Relaxed structures: LaCoGa6

One point defect at a time was put into LaCoGa6: La-on-Co antisite; Ga vacancy (next to 2 Co and 3 Ga); Ga-on-La antisite. The perfect cell has 32 atoms. Its lattice was held, and the atoms relaxed.

LaCoGa6 (P4/mmm), relaxed in r2SCAN+rVV10:
{"group": "P4/mmm", "cell": {"a": 4.208, "c": 7.988}, "sites": [["Co", "1b", 0, 0, 0.5], ["Ga", "2h", 0.5, 0.5, 0.1514], ["Ga", "4i", 0, 0.5, 0.3404], ["La", "1a", 0, 0, 0]]}

A neutral La-on-Co antisite in LaCoGa6 (P4/mmm), 32-atom cell, relaxed in r2SCAN:
{"group": "I4/mmm", "cell": {"a": 8.452, "c": 16.034}, "sites": [["Co", "2a", 0, 0, 0], ["Co", "4c", 0, 0.5, 0], ["Ga", "16m", 0.2494, 0.2494, 0.3253], ["Ga", "16n", 0, 0.2445, 0.0799], ["Ga", "16n", 0, 0.291, 0.4074], ["La", "2b", 0, 0, 0.5], ["La", "4d", 0, 0.5, 0.25], ["La", "4e", 0, 0, 0.2435]]}

A neutral La-on-Co antisite in LaCoGa6 (P4/mmm), 32-atom cell, relaxed in PBEsol:
{"group": "I4/mmm", "cell": {"a": 8.381, "c": 15.989}, "sites": [["Co", "2a", 0, 0, 0], ["Co", "4c", 0, 0.5, 0], ["Ga", "16m", 0.2498, 0.2498, 0.1753], ["Ga", "16n", 0, 0.2444, 0.0802], ["Ga", "16n", 0, 0.2892, 0.407], ["La", "2b", 0, 0, 0.5], ["La", "4d", 0, 0.5, 0.25], ["La", "4e", 0, 0, 0.2447]]}

A neutral La-on-Co antisite in LaCoGa6 (P4/mmm), 32-atom cell, relaxed in r2SCAN+rVV10:
{"group": "I4/mmm", "cell": {"a": 8.416, "c": 15.975}, "sites": [["Co", "2a", 0, 0, 0], ["Co", "4c", 0, 0.5, 0], ["Ga", "16m", 0.2496, 0.2496, 0.3253], ["Ga", "16n", 0, 0.2445, 0.08], ["Ga", "16n", 0, 0.2906, 0.4073], ["La", "2b", 0, 0, 0.5], ["La", "4d", 0, 0.5, 0.25], ["La", "4e", 0, 0, 0.244]]}

A neutral Ga vacancy (next to 2 Co and 3 Ga) in LaCoGa6 (P4/mmm), 32-atom cell, relaxed in r2SCAN:
{"group": "Imm2", "cell": {"a": 8.452, "b": 8.452, "c": 16.034}, "sites": [["Co", "4d", 0, 0.2321, 0.7471], ["Co", "4d", 0, 0.2508, 0.2497], ["Ga", "2a", 0, 0, 0.1699], ["Ga", "2a", 0, 0, 0.3306], ["Ga", "2a", 0, 0, 0.6645], ["Ga", "2a", 0, 0, 0.8344], ["Ga", "2b", 0, 0.5, 0.169], ["Ga", "2b", 0, 0.5, 0.3295], ["Ga", "2b", 0, 0.5, 0.7058], ["Ga", "4c", 0.2252, 0.5, 0.9149], ["Ga", "4c", 0.2368, 0.5, 0.5794], ["Ga", "4c", 0.2469, 0.5, 0.4269], ["Ga", "4c", 0.2479, 0.5, 0.0691], ["Ga", "8e", 0.246, 0.249, 0.829], ["Ga", "8e", 0.2497, 0.2481, 0.6692], ["La", "4d", 0, 0.2431, 0.0037], ["La", "4d", 0, 0.2442, 0.496]]}

A neutral Ga vacancy (next to 2 Co and 3 Ga) in LaCoGa6 (P4/mmm), 32-atom cell, relaxed in PBEsol:
{"group": "Imm2", "cell": {"a": 8.381, "b": 8.381, "c": 15.989}, "sites": [["Co", "4d", 0, 0.2257, 0.7474], ["Co", "4d", 0, 0.2514, 0.248], ["Ga", "2a", 0, 0, 0.1671], ["Ga", "2a", 0, 0, 0.3293], ["Ga", "2a", 0, 0, 0.6591], ["Ga", "2a", 0, 0, 0.8363], ["Ga", "2b", 0, 0.5, 0.1669], ["Ga", "2b", 0, 0.5, 0.3287], ["Ga", "2b", 0, 0.5, 0.7391], ["Ga", "4c", 0.2194, 0.5, 0.9132], ["Ga", "4c", 0.2236, 0.5, 0.5814], ["Ga", "4c", 0.2462, 0.5, 0.4289], ["Ga", "4c", 0.2465, 0.5, 0.0661], ["Ga", "8e", 0.2467, 0.2471, 0.8281], ["Ga", "8e", 0.2477, 0.2467, 0.6674], ["La", "4d", 0, 0.2411, 0.0039], ["La", "4d", 0, 0.2414, 0.4919]]}

A neutral Ga vacancy (next to 2 Co and 3 Ga) in LaCoGa6 (P4/mmm), 32-atom cell, relaxed in r2SCAN+rVV10:
{"group": "Imm2", "cell": {"a": 8.416, "b": 8.416, "c": 15.975}, "sites": [["Co", "4d", 0, 0.2491, 0.2498], ["Co", "4d", 0, 0.2678, 0.7473], ["Ga", "2a", 0, 0, 0.1689], ["Ga", "2a", 0, 0, 0.3297], ["Ga", "2a", 0, 0, 0.7047], ["Ga", "2b", 0, 0.5, 0.17], ["Ga", "2b", 0, 0.5, 0.331], ["Ga", "2b", 0, 0.5, 0.6644], ["Ga", "2b", 0, 0.5, 0.8347], ["Ga", "4c", 0.2226, 0, 0.9144], ["Ga", "4c", 0.2363, 0, 0.5796], ["Ga", "4c", 0.2468, 0, 0.4271], ["Ga", "4c", 0.2479, 0, 0.0688], ["Ga", "8e", 0.2462, 0.2513, 0.8291], ["Ga", "8e", 0.2497, 0.2522, 0.6691], ["La", "4d", 0, 0.2559, 0.4959], ["La", "4d", 0, 0.2571, 0.0039]]}

A neutral Ga-on-La antisite in LaCoGa6 (P4/mmm), 32-atom cell, relaxed in r2SCAN (doubtful: the cell's symmetry or starting geometry may have kept it from a lower structure):
{"group": "I4/mmm", "cell": {"a": 8.452, "c": 16.034}, "sites": [["Co", "4d", 0, 0.5, 0.25], ["Co", "4e", 0, 0, 0.2593], ["Ga", "2a", 0, 0, 0], ["Ga", "16m", 0.2423, 0.2423, 0.0756], ["Ga", "16n", 0, 0.2462, 0.1753], ["Ga", "16n", 0, 0.2539, 0.3345], ["La", "2b", 0, 0, 0.5], ["La", "4c", 0, 0.5, 0]]}

A neutral Ga-on-La antisite in LaCoGa6 (P4/mmm), 32-atom cell, relaxed in PBEsol (doubtful: the cell's symmetry or starting geometry may have kept it from a lower structure):
{"group": "I4/mmm", "cell": {"a": 8.381, "c": 15.989}, "sites": [["Co", "4d", 0, 0.5, 0.25], ["Co", "4e", 0, 0, 0.2604], ["Ga", "2a", 0, 0, 0], ["Ga", "16m", 0.2415, 0.2415, 0.0751], ["Ga", "16n", 0, 0.2458, 0.1755], ["Ga", "16n", 0, 0.2544, 0.3356], ["La", "2b", 0, 0, 0.5], ["La", "4c", 0, 0.5, 0]]}

A neutral Ga-on-La antisite in LaCoGa6 (P4/mmm), 32-atom cell, relaxed in r2SCAN+rVV10 (doubtful: the cell's symmetry or starting geometry may have kept it from a lower structure):
{"group": "I4/mmm", "cell": {"a": 8.416, "c": 15.975}, "sites": [["Co", "4d", 0, 0.5, 0.25], ["Co", "4e", 0, 0, 0.2597], ["Ga", "2a", 0, 0, 0], ["Ga", "16m", 0.242, 0.242, 0.0756], ["Ga", "16n", 0, 0.246, 0.1753], ["Ga", "16n", 0, 0.2542, 0.3348], ["La", "2b", 0, 0, 0.5], ["La", "4c", 0, 0.5, 0]]}
